Relaxed structures: Si4C3Sn

In Si4C3Sn, a fraction x of the C atoms was replaced by Ge. Every composition used one cell of 16 atoms with 6 of these sites, and the atoms and the lattice relaxed.

Si4C3Sn (Cm), relaxed in r2SCAN (VASP):
{"group": "Cm", "cell": {"a": 5.81, "b": 3.362, "c": 11.51, "beta": 99.74}, "sites": [["C", "2a", 0.1191, 0.5, 0.8573], ["C", "2a", 0.3751, 0, 0.1255], ["C", "2a", 0.3803, 0.5, 0.6414], ["Si", "2a", 0.1283, 0, 0.3851], ["Si", "2a", 0.197, 0, 0.5914], ["Si", "2a", 0.4299, 0, 0.2889], ["Si", "2a", 0.4361, 0.5, 0.8085], ["Sn", "2a", 0.1841, 0.5, 0.0518]]}

Si4C3Sn (Cm), relaxed in PBEsol (GPAW):
{"group": "Cm", "cell": {"a": 5.756, "b": 3.327, "c": 11.595, "beta": 99.51}, "sites": [["C", "2a", 0.1191, 0.5, 0.8573], ["C", "2a", 0.3745, 0, 0.1239], ["C", "2a", 0.3811, 0.5, 0.6425], ["Si", "2a", 0.1291, 0, 0.3883], ["Si", "2a", 0.1983, 0, 0.5942], ["Si", "2a", 0.4284, 0, 0.2856], ["Si", "2a", 0.4365, 0.5, 0.8092], ["Sn", "2a", 0.1831, 0.5, 0.049]]}

Si8Ge3C3Sn2 (Pm), relaxed in PBEsol (GPAW):
{"group": "Pm", "cell": {"a": 6.45, "b": 3.645, "c": 12.299, "beta": 99.69}, "sites": [["C", "1a", 0.1439, 0, 0.3709], ["C", "1a", 0.3778, 0, 0.1463], ["C", "1a", 0.6012, 0, 0.8639], ["Ge", "1b", 0.1119, 0.5, 0.8627], ["Ge", "1b", 0.6337, 0.5, 0.3735], ["Ge", "1b", 0.8799, 0.5, 0.1416], ["Si", "1a", 0.1094, 0, 0.207], ["Si", "1a", 0.5564, 0, 0.7044], ["Si", "1a", 0.8609, 0, 0.6159], ["Si", "1a", 0.8654, 0, 0.4222], ["Si", "1b", 0.0622, 0.5, 0.6741], ["Si", "1b", 0.2881, 0.5, 0.4256], ["Si", "1b", 0.3773, 0.5, 0.6186], ["Si", "1b", 0.5241, 0.5, 0.1845], ["Sn", "1a", 0.3385, 0, 0.9609], ["Sn", "1b", 0.7693, 0.5, 0.9277]]}

Si8Ge5CSn2 (Pm), relaxed in PBEsol (GPAW):
{"group": "Pm", "cell": {"a": 6.71, "b": 3.895, "c": 13.071, "beta": 99.95}, "sites": [["C", "1a", 0.3734, 0, 0.1421], ["Ge", "1a", 0.1327, 0, 0.3731], ["Ge", "1a", 0.6101, 0, 0.8628], ["Ge", "1b", 0.1349, 0.5, 0.8647], ["Ge", "1b", 0.6162, 0.5, 0.3689], ["Ge", "1b", 0.8822, 0.5, 0.1436], ["Si", "1a", 0.1055, 0, 0.1873], ["Si", "1a", 0.5574, 0, 0.6781], ["Si", "1a", 0.8105, 0, 0.4305], ["Si", "1a", 0.873, 0, 0.6173], ["Si", "1b", 0.0625, 0.5, 0.678], ["Si", "1b", 0.3137, 0.5, 0.4402], ["Si", "1b", 0.3746, 0.5, 0.6199], ["Si", "1b", 0.5146, 0.5, 0.1815], ["Sn", "1a", 0.3198, 0, 0.9683], ["Sn", "1b", 0.819, 0.5, 0.9435]]}

Si4Ge3Sn (Cm), relaxed in r2SCAN (VASP):
{"group": "Cm", "cell": {"a": 6.923, "b": 3.998, "c": 13.32, "beta": 99.99}, "sites": [["Ge", "2a", 0.1204, 0.5, 0.8608], ["Ge", "2a", 0.3727, 0.5, 0.6188], ["Ge", "2a", 0.3808, 0, 0.1426], ["Si", "2a", 0.1267, 0, 0.3799], ["Si", "2a", 0.1863, 0, 0.5593], ["Si", "2a", 0.4342, 0.5, 0.8021], ["Si", "2a", 0.4416, 0, 0.3244], ["Sn", "2a", 0.1873, 0.5, 0.0621]]}

Si4Ge3Sn (Cm), relaxed in PBEsol (GPAW):
{"group": "Cm", "cell": {"a": 6.92, "b": 3.998, "c": 13.321, "beta": 100.01}, "sites": [["Ge", "2a", 0.1203, 0.5, 0.8609], ["Ge", "2a", 0.3728, 0.5, 0.6185], ["Ge", "2a", 0.381, 0, 0.1427], ["Si", "2a", 0.1265, 0, 0.3798], ["Si", "2a", 0.1864, 0, 0.5593], ["Si", "2a", 0.4341, 0.5, 0.8021], ["Si", "2a", 0.4417, 0, 0.3252], ["Sn", "2a", 0.1872, 0.5, 0.0616]]}
